Relaxed structures: Ir2I5Br

In Ir2I5Br, every Ir atom was replaced by Ti, Fe or Rh. Each began in the structure of Ir2I5Br, and the atoms and the lattice relaxed within its symmetry.

Ir2I5Br (Cm), relaxed in LDA (VASP):
{"group": "Cm", "cell": {"a": 6.731, "b": 11.488, "c": 6.574, "beta": 108.32}, "sites": [["Br", "2a", 0.2045, 0, 0.2197], ["I", "2a", 0.2742, 0.5, 0.7579], ["I", "4b", 0.2513, 0.3231, 0.2401], ["I", "4b", 0.2585, 0.1727, 0.7704], ["Ir", "4b", 0.0009, 0.1653, 0.0007]]}

Ir2I5Br (Cm), relaxed in optPBE-vdW (VASP):
{"group": "Cm", "cell": {"a": 6.909, "b": 11.812, "c": 6.954, "beta": 108.16}, "sites": [["Br", "2a", 0.2044, 0, 0.2145], ["I", "2a", 0.2775, 0.5, 0.7654], ["I", "4b", 0.2505, 0.3229, 0.2325], ["I", "4b", 0.2579, 0.174, 0.7768], ["Ir", "4b", 0.0007, 0.1656, 0.0007]]}

Ti2I5Br (Cm), spin-polarized, relaxed in rVV10 (our DFT code):
{"group": "Cm", "cell": {"a": 6.955, "b": 11.742, "c": 7.098, "beta": 109.59}, "sites": [["Br", "2a", 0.2275, 0, 0.2373], ["I", "2a", 0.2466, 0.5, 0.7386], ["I", "4b", 0.2519, 0.1682, 0.7632], ["I", "4b", 0.2575, 0.3282, 0.246], ["Ti", "4b", 0.0035, 0.1539, 0.0028]]}

Fe2I5Br (Cm), spin-polarized, relaxed in rVV10 (our DFT code) (doubtful):
{"group": "Cm", "cell": {"a": 6.787, "b": 11.434, "c": 6.802, "beta": 108.64}, "sites": [["Br", "2a", 0.1958, 0, 0.2191], ["Fe", "4b", 0.0041, 0.1657, 0.002], ["I", "2a", 0.2758, 0.5, 0.7547], ["I", "4b", 0.2512, 0.175, 0.772], ["I", "4b", 0.2589, 0.3196, 0.2391]]}

Rh2I5Br (Cm), relaxed in rVV10 (our DFT code):
{"group": "Cm", "cell": {"a": 6.862, "b": 11.721, "c": 6.771, "beta": 108.42}, "sites": [["Br", "2a", 0.209, 0, 0.2255], ["I", "2a", 0.2714, 0.5, 0.7536], ["I", "4b", 0.2512, 0.3244, 0.2416], ["I", "4b", 0.2577, 0.1724, 0.7679], ["Rh", "4b", 0.0009, 0.1652, 0.001]]}

Rh2I5Br (Cm), relaxed in LDA (VASP):
{"group": "Cm", "cell": {"a": 6.663, "b": 11.375, "c": 6.557, "beta": 108.07}, "sites": [["Br", "2a", 0.2054, 0, 0.222], ["I", "2a", 0.2745, 0.5, 0.7557], ["I", "4b", 0.2504, 0.3235, 0.2408], ["I", "4b", 0.2586, 0.1732, 0.7692], ["Rh", "4b", 0.0011, 0.165, 0.0011]]}

Rh2I5Br (Cm), relaxed in optPBE-vdW (VASP):
{"group": "Cm", "cell": {"a": 6.872, "b": 11.751, "c": 6.946, "beta": 107.92}, "sites": [["Br", "2a", 0.2044, 0, 0.2169], ["I", "2a", 0.2781, 0.5, 0.763], ["I", "4b", 0.2497, 0.3231, 0.2334], ["I", "4b", 0.2582, 0.1745, 0.7756], ["Rh", "4b", 0.0009, 0.1653, 0.0011]]}

Rh2I5Br (Cm), relaxed in rev-vdW-DF2 (CP2K):
{"group": "Cm", "cell": {"a": 6.853, "b": 11.694, "c": 6.868, "beta": 108.06}, "sites": [["Br", "2a", 0.2047, 0, 0.217], ["I", "2a", 0.2737, 0.5, 0.7595], ["I", "4b", 0.2506, 0.3236, 0.2377], ["I", "4b", 0.2588, 0.1729, 0.7725], ["Rh", "4b", 0.0014, 0.1648, 0.0015]]}

Fe2I5Br (Cm), held on the lattice of Ir2I5Br, spin-polarized, relaxed in r2SCAN+rVV10 (our DFT code):
{"group": "Cm", "cell": {"a": 6.797, "b": 11.61, "c": 6.803, "beta": 108.36}, "sites": [["Br", "2a", 0.2116, 0, 0.2282], ["Fe", "4b", 0.0043, 0.1629, 0.0038], ["I", "2a", 0.2615, 0.5, 0.7477], ["I", "4b", 0.2532, 0.3272, 0.2487], ["I", "4b", 0.2559, 0.1694, 0.7596]]}

Fe2I5Br (Cm), held on the lattice of Ir2I5Br, spin-polarized, relaxed in rVV10 (our DFT code):
{"group": "Cm", "cell": {"a": 6.905, "b": 11.79, "c": 6.766, "beta": 108.65}, "sites": [["Br", "2a", 0.2228, 0, 0.2503], ["Fe", "4b", 0.0079, 0.1479, 0.0041], ["I", "2a", 0.2526, 0.5, 0.7365], ["I", "4b", 0.2464, 0.1676, 0.7595], ["I", "4b", 0.2579, 0.3253, 0.243]]}
